Relaxed structures: CsVCl3

In CsVCl3, every V atom was replaced by Nb or Ta. Each began in the structure of CsVCl3, and the atoms and the lattice relaxed within its symmetry.

CsVCl3 (P63/mmc), spin-polarized, relaxed in r2SCAN (VASP):
{"group": "P6_3/mmc", "cell": {"a": 7.253, "c": 6.193}, "sites": [["Cl", "6h", 0.1559, 0.3118, 0.75], ["Cs", "2c", "1/3", "2/3", 0.25], ["V", "2a", 0, 0, 0]]}

CsVCl3 (P63/mmc), spin-polarized, relaxed in PBEsol (Quantum ESPRESSO) (doubtful):
{"group": "P6_3/mmc", "cell": {"a": 7.183, "c": 5.707}, "sites": [["Cl", "6h", 0.1566, 0.3132, 0.75], ["Cs", "2c", "1/3", "2/3", 0.25], ["V", "2a", 0, 0, 0]]}

CsNbCl3 (P63/mmc), unstable to distortion according to a learned potential, relaxed in r2SCAN (VASP) (doubtful: the cells may be in different spin or electronic states, so their differences needn't come from the stated change):
{"group": "P6_3/mmc", "cell": {"a": 7.771, "c": 5.31}, "sites": [["Cl", "6h", 0.1649, 0.3299, 0.75], ["Cs", "2c", "1/3", "2/3", 0.25], ["Nb", "2a", 0, 0, 0]]}

CsNbCl3 (P63/mmc), unstable to distortion according to a learned potential, relaxed in PBEsol (Quantum ESPRESSO) (doubtful: the cells may be in different spin or electronic states, so their differences needn't come from the stated change):
{"group": "P6_3/mmc", "cell": {"a": 7.618, "c": 5.251}, "sites": [["Cl", "6h", 0.1659, 0.3319, 0.75], ["Cs", "2c", "1/3", "2/3", 0.25], ["Nb", "2a", 0, 0, 0]]}

CsTaCl3 (P63/mmc), unstable to distortion according to a learned potential, relaxed in PBEsol (Quantum ESPRESSO) (doubtful: the cells may be in different spin or electronic states, so their differences needn't come from the stated change):
{"group": "P6_3/mmc", "cell": {"a": 7.607, "c": 5.236}, "sites": [["Cl", "6h", 0.1658, 0.3316, 0.75], ["Cs", "2c", "1/3", "2/3", 0.25], ["Ta", "2a", 0, 0, 0]]}

CsNbCl3 (P63/mmc), held on the lattice of CsVCl3, relaxed in r2SCAN (VASP):
{"group": "P6_3/mmc", "cell": {"a": 7.253, "c": 6.193}, "sites": [["Cl", "6h", 0.1661, 0.3322, 0.75], ["Cs", "2c", "1/3", "2/3", 0.25], ["Nb", "2a", 0, 0, 0]]}

CsNbCl3 (P63/mmc), held on the lattice of CsVCl3, relaxed in PBEsol (Quantum ESPRESSO):
{"group": "P6_3/mmc", "cell": {"a": 7.173, "c": 5.763}, "sites": [["Cl", "6h", 0.1697, 0.3394, 0.75], ["Cs", "2c", "1/3", "2/3", 0.25], ["Nb", "2a", 0, 0, 0]]}
